Relaxed structures: MoReS2Te2

Hydrostatic pressure was applied to MoReS2Te2. The atoms and the lattice relaxed at each pressure.

MoReS2Te2 (Pm), at 2 GPa, relaxed in PBE+D3(BJ) (VASP):
{"group": "Pm", "cell": {"a": 5.746, "b": 3.222, "c": 13.001, "beta": 93.93}, "sites": [["Mo", "1a", 0.8648, 0, 0.7493], ["Mo", "1b", 0.3376, 0.5, 0.7486], ["Re", "1a", 0.1925, 0, 0.2519], ["Re", "1b", 0.599, 0.5, 0.2502], ["S", "1a", 0.1647, 0, 0.6286], ["S", "1a", 0.2016, 0, 0.8661], ["S", "1a", 0.8137, 0, 0.1532], ["S", "1b", 0.3281, 0.5, 0.3766], ["Te", "1a", 0.8495, 0, 0.3857], ["Te", "1b", 0.2881, 0.5, 0.0884], ["Te", "1b", 0.657, 0.5, 0.6056], ["Te", "1b", 0.7036, 0.5, 0.8959]]}

MoReS2Te2 (Pm), at 4 GPa, relaxed in PBE+D3(BJ) (VASP):
{"group": "Pm", "cell": {"a": 5.704, "b": 3.204, "c": 12.804, "beta": 93.95}, "sites": [["Mo", "1a", 0.8646, 0, 0.7495], ["Mo", "1b", 0.3389, 0.5, 0.7485], ["Re", "1a", 0.1916, 0, 0.2516], ["Re", "1b", 0.5988, 0.5, 0.2501], ["S", "1a", 0.165, 0, 0.6263], ["S", "1a", 0.2025, 0, 0.8677], ["S", "1a", 0.8127, 0, 0.151], ["S", "1b", 0.3274, 0.5, 0.379], ["Te", "1a", 0.8498, 0, 0.388], ["Te", "1b", 0.2866, 0.5, 0.086], ["Te", "1b", 0.6573, 0.5, 0.6034], ["Te", "1b", 0.7048, 0.5, 0.8989]]}

MoReS2Te2 (Pm), at 8 GPa, relaxed in PBE+D3(BJ) (VASP):
{"group": "Pm", "cell": {"a": 5.621, "b": 3.172, "c": 12.547, "beta": 93.98}, "sites": [["Mo", "1a", 0.864, 0, 0.7499], ["Mo", "1b", 0.3412, 0.5, 0.7485], ["Re", "1a", 0.1898, 0, 0.2511], ["Re", "1b", 0.5994, 0.5, 0.2498], ["S", "1a", 0.1656, 0, 0.6233], ["S", "1a", 0.2041, 0, 0.8699], ["S", "1a", 0.8106, 0, 0.1472], ["S", "1b", 0.3263, 0.5, 0.3825], ["Te", "1a", 0.8501, 0, 0.3915], ["Te", "1b", 0.2839, 0.5, 0.0825], ["Te", "1b", 0.6577, 0.5, 0.6004], ["Te", "1b", 0.7072, 0.5, 0.9035]]}
